CuAlF6 (R-3)

The starting structure is a calculated one from the Alexandria database (agm002362251).

r2SCAN: meta-GGA DFT (our DFT code), gave the structure
HSE06: hybrid DFT (our DFT code), relaxed for itself
PBEsol: plane-wave DFT (our DFT code), relaxed for itself
PBEsol+SOC: plane-wave DFT (VASP), at the r2SCAN geometry

Computing times, on virtual CPUs of a shared AMD EPYC server
Method | k-points | One run
r2SCAN (our DFT code) | 9×9×9 | 81 s on 1 CPU
PBEsol (our DFT code) | 9×9×9 | 69 s on 1 CPU
PBEsol+SOC (VASP) | 9×9×9 | not given
r2SCAN+D3(BJ)-ATM (our DFT code) | 9×9×9 | 86 s on 2 CPUs
HSE06 (our DFT code) | 9×9×9 | 48 s on 12 CPUs
HISS (our DFT code) | 9×9×9 | 54 s on 12 CPUs
One run is the wall time to compute the 8-atom cell from scratch, at fixed geometry with those k-points, plus any analysis of its bands, orbitals and charges, which differs between methods.

Bulk CuAlF6 was computed with parallel spins. At its relaxed geometry under PBEsol, the lower of two antiparallel starts ends within 15 meV per magnetic atom, so the true order is left open. A review of the runs doubts the band gap and spin moment per atom from PBEsol (FLEUR), as a missing or small moment may come from starting with too little spin, or none.

Trigonal, R-3 (No. 148, hexagonal axes), with a = 4.801 Å, c = 12.782 Å
F 18f (0.0077, 0.3795, 0.2480)
Al 3b (0, 0, 1/2)
Cu 3a (0, 0, 0)

Al has 6 F at 1.81 Å; Cu has 6 F at 1.89 Å.

At 0 K, r2SCAN finds no imaginary vibration at the zone centre.

Band gap (eV): r2SCAN gives 2.00, HSE06 gives 3.77, PBEsol gives 1.10, PBEsol+SOC gives 1.07
Formation energy (eV/atom): r2SCAN gives −2.730, HSE06 gives −2.576, PBEsol gives −2.400
Spin moment per atom (μB): r2SCAN gives 0.25, HSE06 gives 0.25, PBEsol gives 0.25, PBEsol+SOC gives 0.25
Volume per atom (Å³): r2SCAN gives 10.63, HSE06 gives 11.07, PBEsol gives 10.84
Bulk modulus (GPa): PBEsol gives 50
Harmonic-mean electron mass (m_e): HSE06 gives 3.609
Shear modulus (GPa): PBEsol gives 51
Debye temperature from elasticity (K): PBEsol gives 532

In r2SCAN the valence edge is mainly F p; the conduction edge is mainly Cu d and F p. SOGGA11 in the program VASP disagrees on the volume per atom, giving 12.88 Å³. All-electron PBEsol in the program FLEUR disagrees on the spin moment per atom, giving 0.00 μB.